Relaxed structures: RuIrCo2

A uniaxial stress strained RuIrCo2 along [010]. Positive strain is tensile. Indices refer to the conventional cell of the ordered crystal (C2/m). On the hexagonal axes of the simpler crystal in which Ru and Ir aren't told apart, [010] is of the type <11-20>. The atoms and the rest of the lattice relaxed, so that the only stress is the imposed one.

RuIrCo2 (C2/m), -1.6% uniaxial strain along [010], spin-polarized, relaxed in PBE (VASP):
{"group": "C2/m", "cell": {"a": 8.514, "b": 2.596, "c": 4.601, "beta": 99.85}, "sites": [["Co", "4i", 0.25, 0.5, 0.754], ["Ir", "2c", 0, 0, 0.5], ["Ru", "2b", 0, 0.5, 0]]}

RuIrCo2 (C2/m), -0.8% uniaxial strain along [010], spin-polarized, relaxed in PBE (VASP):
{"group": "C2/m", "cell": {"a": 8.509, "b": 2.617, "c": 4.588, "beta": 100.06}, "sites": [["Co", "4i", 0.2499, 0, 0.2459], ["Ir", "2c", 0, 0, 0.5], ["Ru", "2b", 0, 0.5, 0]]}

RuIrCo2 (C2/m), +0.8% uniaxial strain along [010], spin-polarized, relaxed in PBE (VASP):
{"group": "C2/m", "cell": {"a": 8.501, "b": 2.659, "c": 4.563, "beta": 100.48}, "sites": [["Co", "4i", 0.2497, 0, 0.2457], ["Ir", "2c", 0, 0, 0.5], ["Ru", "2b", 0, 0.5, 0]]}

RuIrCo2 (C2/m), +1.6% uniaxial strain along [010], spin-polarized, relaxed in PBE (VASP):
{"group": "C2/m", "cell": {"a": 8.498, "b": 2.68, "c": 4.551, "beta": 100.7}, "sites": [["Co", "4i", 0.2496, 0, 0.2455], ["Ir", "2c", 0, 0, 0.5], ["Ru", "2b", 0, 0.5, 0]]}

RuIrCo2 (C2/m), +1.6% uniaxial strain along [010], other dimensions held, spin-polarized, relaxed in PBE (VASP):
{"group": "C2/m", "cell": {"a": 8.505, "b": 2.68, "c": 4.575, "beta": 100.27}, "sites": [["Co", "4i", 0.2497, 0, 0.2454], ["Ir", "2c", 0, 0, 0.5], ["Ru", "2b", 0, 0.5, 0]]}
